Relaxed structures: MgO2

Films of MgO2 with (11-20) faces were cut to different thicknesses. Each has the bulk's composition, and bare surfaces. The in-plane lattice was held at the bulk's, and all atoms relaxed.

The (11-20) surface of MgO2 (R-3m), 4.8 Å film, relaxed in PBEsol (Quantum ESPRESSO):
9
Lattice="5.0383 0 0 -1.0503 3.7729 0 0 0 16.1697" pbc="T T F"
O 2.578 1.432 6.547
O 1.41 2.341 6.547
Mg -0.525 1.886 6.646
Mg 2.519 0 8.085
O 4.48 0.481 8.085
O -0.492 3.292 8.085
Mg -0.525 1.886 9.523
O 2.578 1.432 9.623
O 1.41 2.341 9.623

The (11-20) surface of MgO2 (R-3m), 6.3 Å film, relaxed in PBEsol (Quantum ESPRESSO):
12
Lattice="5.0383 0 0 -1.0503 3.7729 0 0 0 17.7545" pbc="T T F"
O 2.587 1.446 6.53
O 1.401 2.327 6.53
Mg -0.525 1.886 6.72
Mg 2.519 0 7.963
O 4.494 0.495 8.133
O -0.506 3.278 8.133
O 2.538 1.392 9.622
O 1.45 2.381 9.622
Mg -0.525 1.886 9.792
Mg 2.519 0 11.034
O 4.445 0.44 11.225
O -0.457 3.333 11.225

The (11-20) surface of MgO2 (R-3m), 7.9 Å film, relaxed in PBEsol (Quantum ESPRESSO):
15
Lattice="5.0383 0 0 -1.0503 3.7729 0 0 0 19.3393" pbc="T T F"
O 2.582 1.439 6.548
O 1.406 2.334 6.548
Mg -0.525 1.886 6.679
Mg 2.519 0 8.022
O 4.497 0.499 8.102
O -0.509 3.274 8.102
O 2.505 1.35 9.67
Mg -0.525 1.886 9.67
O 1.483 2.423 9.67
O 4.497 0.499 11.237
O -0.509 3.274 11.237
Mg 2.519 0 11.317
Mg -0.525 1.886 12.66
O 2.582 1.439 12.791
O 1.406 2.334 12.791
